Relaxed structures from a DFT study of Zr on Al's site in AlAs (F-43m)

They can include metastable forms, forms that only their symmetry keeps from distorting, and reference structures, such as a clean host or a free molecule. Many lattices were held, and may come from another functional.

A supercell with the defect (31 Al, 32 As and 1 Zr atoms, charge +1), relaxed in r2SCAN:
64
Lattice="0 11.3537 0 -11.3537 0 0 0 0 11.3537" pbc="T T T"
Al -2.878 2.873 0.021
Al -5.677 5.673 0
Al 0 5.673 0
Al -8.476 8.472 0.021
Al -5.677 11.349 0
Zr 0 11.35 0
As -4.264 1.415 1.42
As -7.084 4.265 1.427
As -1.42 4.26 1.421
As -9.934 7.085 1.42
As -4.269 7.08 1.427
As -7.089 9.929 1.421
As -9.857 1.493 1.498
As -1.497 9.853 1.497
Al -5.675 2.838 2.843
Al -8.511 5.674 2.843
Al -2.843 5.671 2.843
Al -5.678 8.506 2.844
Al -2.878 0.016 2.878
Al -0.02 2.874 2.878
Al -11.334 8.472 2.878
Al -8.476 11.329 2.878
As -7.084 1.422 4.27
As -1.42 1.415 4.265
As -9.927 4.265 4.27
As -4.259 4.254 4.259
As -7.095 7.09 4.26
As -1.427 7.08 4.27
As -9.934 9.929 4.265
As -4.27 9.923 4.27
Al -8.511 2.838 5.679
Al -2.842 2.838 5.676
Al -5.677 5.672 5.677
Al 0 5.673 5.677
Al -8.511 8.506 5.676
Al -2.843 8.506 5.679
Al -5.677 11.35 5.677
Al 0 11.349 5.677
As -9.934 1.415 7.09
As -4.269 1.422 7.085
As -7.095 4.254 7.095
As -1.426 4.265 7.085
As -9.927 7.08 7.085
As -4.259 7.09 7.095
As -7.084 9.923 7.085
As -1.42 9.929 7.09
Al -8.476 0.016 8.476
Al -5.678 2.838 8.512
Al -11.333 2.873 8.476
Al -8.511 5.671 8.511
Al -2.843 5.674 8.512
Al -5.675 8.506 8.511
Al -0.02 8.472 8.477
Al -2.878 11.329 8.476
As -7.089 1.415 9.934
As -1.497 1.492 9.857
As -9.934 4.26 9.934
As -4.269 4.265 9.928
As -7.084 7.08 9.928
As -1.42 7.085 9.934
As -9.857 9.853 9.857
As -4.264 9.929 9.934
Al -8.476 2.874 11.334
Al -2.878 8.472 11.334

A supercell with the defect (107 Al, 108 As and 1 Zr atoms, charge +1), relaxed in r2SCAN:
216
Lattice="0 17.0306 0 -17.0306 0 0 0 0 17.0306" pbc="T T T"
Al -11.34 0 0
Al -5.69 0 0
Zr 0 0 0
Al -8.515 2.842 0
Al -2.883 2.884 0.021
Al -5.689 5.689 0.004
Al 0 5.69 0
Al -14.189 8.515 0
Al -8.515 8.515 0
Al -2.842 8.515 0
Al -11.341 11.341 0.004
Al 0 11.341 0
Al -14.147 14.147 0.021
Al -8.515 14.189 0
As -9.931 1.42 1.42
As -4.269 1.421 1.421
As -12.754 4.276 1.427
As -7.099 4.26 1.42
As -1.421 4.269 1.421
As -15.61 7.099 1.42
As -9.93 7.1 1.422
As -4.26 7.099 1.42
As -12.77 9.931 1.42
As -7.1 9.93 1.422
As -1.42 9.931 1.42
As -15.61 12.761 1.421
As -9.932 12.77 1.42
As -4.277 12.754 1.427
As -12.761 15.61 1.421
As -7.099 15.61 1.42
As -15.533 1.498 1.498
As -1.498 15.532 1.498
Al -8.515 0 2.842
Al -11.343 2.841 2.841
Al -5.687 2.846 2.846
Al -14.19 5.687 2.841
Al -8.515 5.68 2.841
Al -2.846 5.687 2.846
Al -11.351 8.515 2.841
Al -5.68 8.515 2.841
Al 0 8.515 2.842
Al -14.185 11.344 2.846
Al -2.841 11.344 2.841
Al -8.515 11.351 2.841
Al -11.344 14.185 2.846
Al -5.687 14.19 2.841
Al -2.883 0.022 2.883
Al -0.021 2.884 2.883
Al -17.009 14.147 2.883
Al -14.147 17.009 2.883
As -12.754 1.426 4.277
As -7.099 1.42 4.261
As -1.421 1.421 4.269
As -15.604 4.276 4.277
As -9.933 4.26 4.26
As -4.26 4.259 4.26
As -12.77 7.098 4.26
As -7.097 7.096 4.26
As -1.42 7.099 4.261
As -15.611 9.931 4.261
As -9.934 9.934 4.26
As -4.26 9.933 4.26
As -12.771 12.771 4.26
As -7.098 12.77 4.26
As -1.426 12.754 4.277
As -15.61 15.61 4.269
As -9.932 15.61 4.261
As -4.277 15.604 4.277
Al -5.689 0.004 5.689
Al 0 0 5.69
Al -14.19 2.841 5.687
Al -8.515 2.842 5.68
Al -2.846 2.846 5.687
Al -11.352 5.679 5.679
Al -5.679 5.68 5.679
Al -0.004 5.689 5.689
Al -14.189 8.515 5.68
Al -8.515 8.515 5.679
Al -2.841 8.515 5.68
Al -17.026 11.341 5.689
Al -11.351 11.351 5.679
Al -5.679 11.352 5.679
Al -14.185 14.185 5.687
Al -8.515 14.189 5.68
Al -2.841 14.19 5.687
Al -11.341 17.027 5.689
As -15.61 1.42 7.1
As -9.93 1.422 7.1
As -4.26 1.42 7.099
As -12.77 4.26 7.098
As -7.097 4.259 7.097
As -1.42 4.26 7.099
As -15.609 7.1 7.1
As -9.934 7.097 7.097
As -4.26 7.096 7.097
As -12.771 9.934 7.097
As -7.097 9.934 7.097
As -1.422 9.93 7.1
As -15.611 12.77 7.099
As -9.934 12.771 7.097
As -4.26 12.77 7.098
As -12.77 15.61 7.099
As -7.1 15.608 7.1
As -1.42 15.61 7.1
Al -14.189 0 8.515
Al -8.515 0 8.515
Al -2.842 0 8.515
Al -11.351 2.842 8.515
Al -5.68 2.842 8.515
Al 0 2.842 8.515
Al -14.189 5.68 8.515
Al -8.515 5.679 8.515
Al -2.841 5.68 8.515
Al -11.352 8.515 8.515
Al -5.679 8.515 8.515
Al 0 8.515 8.515
Al -14.189 11.351 8.515
Al -8.515 11.352 8.515
Al -2.841 11.351 8.515
Al -11.351 14.189 8.515
Al -5.68 14.189 8.515
Al 0 14.189 8.515
As -12.77 1.42 9.932
As -7.1 1.422 9.93
As -1.42 1.42 9.931
As -15.611 4.26 9.932
As -9.934 4.259 9.934
As -4.26 4.26 9.933
As -12.771 7.096 9.934
As -7.097 7.097 9.934
As -1.422 7.1 9.93
As -15.609 9.93 9.93
As -9.934 9.934 9.934
As -4.26 9.934 9.934
As -12.77 12.77 9.933
As -7.097 12.771 9.934
As -1.42 12.77 9.932
As -15.61 15.61 9.931
As -9.93 15.608 9.93
As -4.26 15.61 9.932
Al -11.341 0.004 11.341
Al 0 0 11.34
Al -14.185 2.846 11.344
Al -2.841 2.841 11.343
Al -17.026 5.689 11.341
Al -0.004 11.341 11.341
Al -14.19 14.19 11.343
Al -2.846 14.185 11.344
Al -5.689 17.027 11.341
Al -8.515 2.842 11.351
Al -11.351 5.68 11.351
Al -5.679 5.679 11.352
Al -14.189 8.515 11.351
Al -8.515 8.515 11.352
Al -2.841 8.515 11.351
Al -11.352 11.352 11.352
Al -5.679 11.351 11.351
Al -8.515 14.189 11.351
As -15.61 1.421 12.761
As -9.932 1.42 12.77
As -4.277 1.426 12.754
As -12.771 4.259 12.771
As -7.098 4.26 12.77
As -1.426 4.276 12.754
As -15.611 7.099 12.77
As -9.934 7.096 12.771
As -4.26 7.098 12.77
As -12.77 9.933 12.77
As -7.097 9.934 12.771
As -1.42 9.931 12.77
As -15.604 12.754 12.754
As -9.933 12.77 12.77
As -4.26 12.771 12.771
As -12.754 15.604 12.754
As -7.099 15.61 12.77
As -1.421 15.61 12.761
Al -14.147 0.022 14.147
Al -17.009 2.884 14.147
Al -0.021 14.147 14.147
Al -2.883 17.009 14.147
Al -8.515 0 14.189
Al -11.344 2.846 14.185
Al -5.687 2.841 14.19
Al -14.185 5.687 14.185
Al -8.515 5.68 14.189
Al -2.841 5.687 14.19
Al -11.351 8.515 14.189
Al -5.68 8.515 14.189
Al 0 8.515 14.189
Al -14.19 11.344 14.19
Al -2.846 11.344 14.185
Al -8.515 11.351 14.189
Al -11.343 14.19 14.19
Al -5.687 14.185 14.185
As -1.498 1.498 15.533
As -15.533 15.532 15.533
As -12.761 1.421 15.61
As -7.099 1.42 15.61
As -15.61 4.269 15.61
As -9.932 4.26 15.611
As -4.277 4.276 15.604
As -12.77 7.099 15.611
As -7.1 7.1 15.609
As -1.42 7.099 15.61
As -15.61 9.931 15.61
As -9.93 9.93 15.609
As -4.26 9.931 15.611
As -12.754 12.754 15.604
As -7.099 12.77 15.611
As -1.421 12.761 15.61
As -9.931 15.61 15.61
As -4.269 15.61 15.61
Al -14.147 2.884 17.009
Al -11.341 5.689 17.026
Al -5.689 11.341 17.026
Al -2.883 14.147 17.009

A supercell with the defect (31 Al, 32 As and 1 Zr atoms, charge +1), relaxed in HSE06 with r2SCAN's correction to the forces for the k-mesh:
64
Lattice="0 11.3524 0 -11.3524 0 0 0 0 11.3524" pbc="T T T"
Al -5.676 0 -0.001
Zr 0 0.001 0
Al -2.877 2.878 0.021
Al -5.676 5.677 -0.001
Al 0.001 5.677 -0.001
Al -8.475 8.476 0.021
As -4.265 1.419 1.42
As -7.084 4.269 1.427
As -1.42 4.264 1.42
As -9.933 7.088 1.42
As -4.269 7.083 1.427
As -7.089 9.932 1.42
As -9.857 1.495 1.496
As -1.496 9.856 1.497
Al -5.675 2.843 2.842
Al -8.51 5.678 2.842
Al -2.842 5.675 2.842
Al -5.677 8.51 2.842
Al -2.877 0.022 2.877
Al -0.021 2.878 2.877
Al -11.331 8.476 2.877
Al -8.474 11.331 2.877
As -7.084 1.426 4.269
As -1.42 1.419 4.265
As -9.927 4.269 4.269
As -4.259 4.257 4.259
As -7.094 7.093 4.259
As -1.427 7.083 4.269
As -9.933 9.932 4.265
As -4.269 9.926 4.269
Al -5.676 0.001 5.676
Al 0 0 5.676
Al -8.51 2.843 5.677
Al -2.842 2.843 5.675
Al -5.676 5.676 5.676
Al 0 5.677 5.676
Al -8.509 8.51 5.675
Al -2.842 8.51 5.677
As -9.933 1.419 7.089
As -4.269 1.426 7.084
As -7.095 4.257 7.095
As -1.426 4.269 7.084
As -9.927 7.083 7.085
As -4.259 7.093 7.094
As -7.084 9.926 7.084
As -1.42 9.932 7.088
Al -8.474 0.022 8.474
Al -5.677 2.843 8.51
Al -11.331 2.878 8.474
Al -8.509 5.675 8.509
Al -2.842 5.678 8.51
Al -5.675 8.51 8.509
Al -0.021 8.476 8.474
Al -2.877 11.331 8.474
As -7.089 1.419 9.933
As -1.496 1.495 9.857
As -9.933 4.264 9.933
As -4.269 4.268 9.927
As -7.084 7.083 9.927
As -1.42 7.088 9.933
As -9.857 9.857 9.858
As -4.265 9.932 9.933
Al -8.474 2.878 11.331
Al -2.877 8.476 11.331

A supercell with the defect (31 Al, 32 As and 1 Zr atoms, charge +1), relaxed in PBEsol with r2SCAN's correction to the forces for the k-mesh:
64
Lattice="0 11.3638 0 -11.3638 0 0 0 0 11.3638" pbc="T T T"
Al -5.681 0 0
Zr 0 0 0
Al -2.878 2.879 0.021
Al -5.681 5.682 0
Al 0 5.682 0
Al -8.485 8.486 0.021
As -4.269 1.42 1.421
As -7.092 4.272 1.429
As -1.421 4.268 1.421
As -9.944 7.095 1.421
As -4.273 7.091 1.429
As -7.096 9.943 1.421
As -9.873 1.491 1.492
As -1.492 9.872 1.492
Al -5.679 2.845 2.844
Al -8.519 5.684 2.844
Al -2.844 5.68 2.844
Al -5.683 8.52 2.844
Al -2.878 0.022 2.878
Al -0.021 2.879 2.878
Al -11.342 8.486 2.878
Al -8.485 11.343 2.878
As -7.092 1.428 4.273
As -1.421 1.42 4.269
As -9.936 4.272 4.273
As -4.263 4.262 4.263
As -7.101 7.101 4.263
As -1.429 7.091 4.273
As -9.944 9.943 4.269
As -4.273 9.935 4.273
Al -5.681 0 5.681
Al 0 0 5.681
Al -8.519 2.845 5.683
Al -2.844 2.845 5.679
Al -5.681 5.682 5.681
Al 0 5.682 5.681
Al -8.519 8.52 5.679
Al -2.844 8.52 5.683
As -9.944 1.42 7.096
As -4.273 1.428 7.092
As -7.101 4.262 7.101
As -1.429 4.272 7.092
As -9.936 7.091 7.092
As -4.263 7.101 7.101
As -7.092 9.935 7.092
As -1.421 9.943 7.096
Al -8.485 0.022 8.485
Al -5.683 2.845 8.519
Al -11.342 2.879 8.485
Al -8.519 5.68 8.519
Al -2.844 5.684 8.519
Al -5.679 8.52 8.519
Al -0.021 8.486 8.485
Al -2.878 11.343 8.485
As -7.096 1.42 9.944
As -1.492 1.491 9.873
As -9.944 4.268 9.944
As -4.273 4.272 9.936
As -7.092 7.091 9.936
As -1.421 7.095 9.944
As -9.873 9.872 9.873
As -4.269 9.943 9.944
Al -8.485 2.879 11.342
Al -2.878 8.486 11.342
